Relaxed structures: TiNbRu2

In TiNbRu2, a fraction x of the Nb atoms was replaced by Al. Every composition used one cell of 12 atoms with 3 of these sites, and the atoms and the lattice relaxed.

TiNbRu2 (C2/m), relaxed in r2SCAN (our DFT code):
{"group": "C2/m", "cell": {"a": 6.229, "b": 6.231, "c": 3.115, "beta": 90.04}, "sites": [["Nb", "2b", 0, 0.5, 0], ["Ru", "4f", 0.25, 0.25, 0.5], ["Ti", "2a", 0, 0, 0]]}

TiNbRu2 (C2/m), relaxed in PBEsol (our DFT code):
{"group": "C2/m", "cell": {"a": 6.185, "b": 6.19, "c": 3.098, "beta": 90.08}, "sites": [["Nb", "2b", 0, 0.5, 0], ["Ru", "4f", 0.25, 0.25, 0.5], ["Ti", "2a", 0, 0, 0]]}

TiNbRu2 (C2/m), relaxed in GAM (VASP):
{"group": "C2/m", "cell": {"a": 6.25, "b": 6.254, "c": 3.127, "beta": 90.01}, "sites": [["Nb", "2b", 0, 0.5, 0], ["Ru", "4f", 0.25, 0.25, 0.5], ["Ti", "2a", 0, 0, 0]]}

TiNbRu2 (C2/m), relaxed in HISS (our DFT code):
{"group": "C2/m", "cell": {"a": 6.191, "b": 6.188, "c": 3.09, "beta": 90.03}, "sites": [["Nb", "2b", 0, 0.5, 0], ["Ru", "4f", 0.25, 0.25, 0.5], ["Ti", "2a", 0, 0, 0]]}

TiNbRu2 (C2/m), relaxed in HSE06 (our DFT code):
{"group": "C2/m", "cell": {"a": 6.203, "b": 6.202, "c": 3.098, "beta": 90.04}, "sites": [["Nb", "2b", 0, 0.5, 0], ["Ru", "4f", 0.25, 0.25, 0.5], ["Ti", "2a", 0, 0, 0]]}

Ti3Nb2AlRu6 (C2/m), relaxed in PBEsol (our DFT code):
{"group": "C2/m", "cell": {"a": 8.668, "b": 6.137, "c": 6.868, "beta": 108.47}, "sites": [["Al", "2c", 0, 0, 0.5], ["Nb", "4i", 0.1713, 0.5, 0.1706], ["Ru", "4f", 0.25, 0.25, 0.5], ["Ru", "8j", 0.0829, 0.2495, 0.8329], ["Ti", "2d", 0, 0.5, 0.5], ["Ti", "4i", 0.1646, 0, 0.1725]]}

Ti3Nb2AlRu6 (C2/m), relaxed in GAM (VASP):
{"group": "C2/m", "cell": {"a": 8.75, "b": 6.195, "c": 6.925, "beta": 108.5}, "sites": [["Al", "2c", 0, 0, 0.5], ["Nb", "4i", 0.1704, 0.5, 0.1702], ["Ru", "4f", 0.25, 0.25, 0.5], ["Ru", "8j", 0.0828, 0.2495, 0.8327], ["Ti", "2d", 0, 0.5, 0.5], ["Ti", "4i", 0.1652, 0, 0.1714]]}

Ti3Nb2AlRu6 (C2/m), relaxed in HISS (our DFT code):
{"group": "C2/m", "cell": {"a": 8.675, "b": 6.134, "c": 6.854, "beta": 108.52}, "sites": [["Al", "2c", 0, 0, 0.5], ["Nb", "4i", 0.172, 0.5, 0.1708], ["Ru", "4f", 0.25, 0.25, 0.5], ["Ru", "8j", 0.0831, 0.25, 0.8335], ["Ti", "2d", 0, 0.5, 0.5], ["Ti", "4i", 0.164, 0, 0.1736]]}

Ti3Nb2AlRu6 (C2/m), relaxed in HSE06 (our DFT code):
{"group": "C2/m", "cell": {"a": 8.696, "b": 6.149, "c": 6.871, "beta": 108.52}, "sites": [["Al", "2c", 0, 0, 0.5], ["Nb", "4i", 0.1719, 0.5, 0.1708], ["Ru", "4f", 0.25, 0.25, 0.5], ["Ru", "8j", 0.0831, 0.2499, 0.8335], ["Ti", "2d", 0, 0.5, 0.5], ["Ti", "4i", 0.164, 0, 0.1736]]}

Ti3NbAl2Ru6 (C2/m), relaxed in PBEsol (our DFT code):
{"group": "C2/m", "cell": {"a": 8.592, "b": 6.082, "c": 6.786, "beta": 108.18}, "sites": [["Al", "4i", 0.1667, 0, 0.6677], ["Nb", "2b", 0, 0.5, 0], ["Ru", "4e", 0.25, 0.25, 0], ["Ru", "8j", 0.0816, 0.2491, 0.3331], ["Ti", "2a", 0, 0, 0], ["Ti", "4i", 0.1709, 0.5, 0.6592]]}

Ti3NbAl2Ru6 (C2/m), relaxed in GAM (VASP):
{"group": "C2/m", "cell": {"a": 8.665, "b": 6.13, "c": 6.845, "beta": 108.17}, "sites": [["Al", "4i", 0.1688, 0, 0.6687], ["Nb", "2b", 0, 0.5, 0], ["Ru", "4e", 0.25, 0.25, 0], ["Ru", "8j", 0.0813, 0.2483, 0.3338], ["Ti", "2a", 0, 0, 0], ["Ti", "4i", 0.1701, 0.5, 0.6605]]}

TiAlRu2 (C2/m), relaxed in r2SCAN (our DFT code):
{"group": "C2/m", "cell": {"a": 6.014, "b": 6.017, "c": 3.052, "beta": 90.03}, "sites": [["Al", "2b", 0, 0.5, 0], ["Ru", "4f", 0.25, 0.25, 0.5], ["Ti", "2a", 0, 0, 0]]}

TiAlRu2 (C2/m), relaxed in PBEsol (our DFT code):
{"group": "C2/m", "cell": {"a": 5.985, "b": 5.988, "c": 3.041, "beta": 90.03}, "sites": [["Al", "2b", 0, 0.5, 0], ["Ru", "4f", 0.25, 0.25, 0.5], ["Ti", "2a", 0, 0, 0]]}

TiAlRu2 (C2/m), relaxed in GAM (VASP):
{"group": "C2/m", "cell": {"a": 6.032, "b": 6.036, "c": 3.067, "beta": 90.03}, "sites": [["Al", "2b", 0, 0.5, 0], ["Ru", "4f", 0.25, 0.25, 0.5], ["Ti", "2a", 0, 0, 0]]}

TiAlRu2 (C2/m), relaxed in HISS (our DFT code):
{"group": "C2/m", "cell": {"a": 5.981, "b": 5.98, "c": 3.021, "beta": 90.04}, "sites": [["Al", "2b", 0, 0.5, 0], ["Ru", "4f", 0.25, 0.25, 0.5], ["Ti", "2a", 0, 0, 0]]}

TiAlRu2 (started in C2/m), relaxed in HSE06 (our DFT code):
{"group": "Cmmm", "cell": {"a": 5.994, "b": 5.994, "c": 3.036}, "sites": [["Al", "2b", 0, 0.5, 0], ["Ru", "4f", 0.25, 0.25, 0.5], ["Ti", "2a", 0, 0, 0]]}
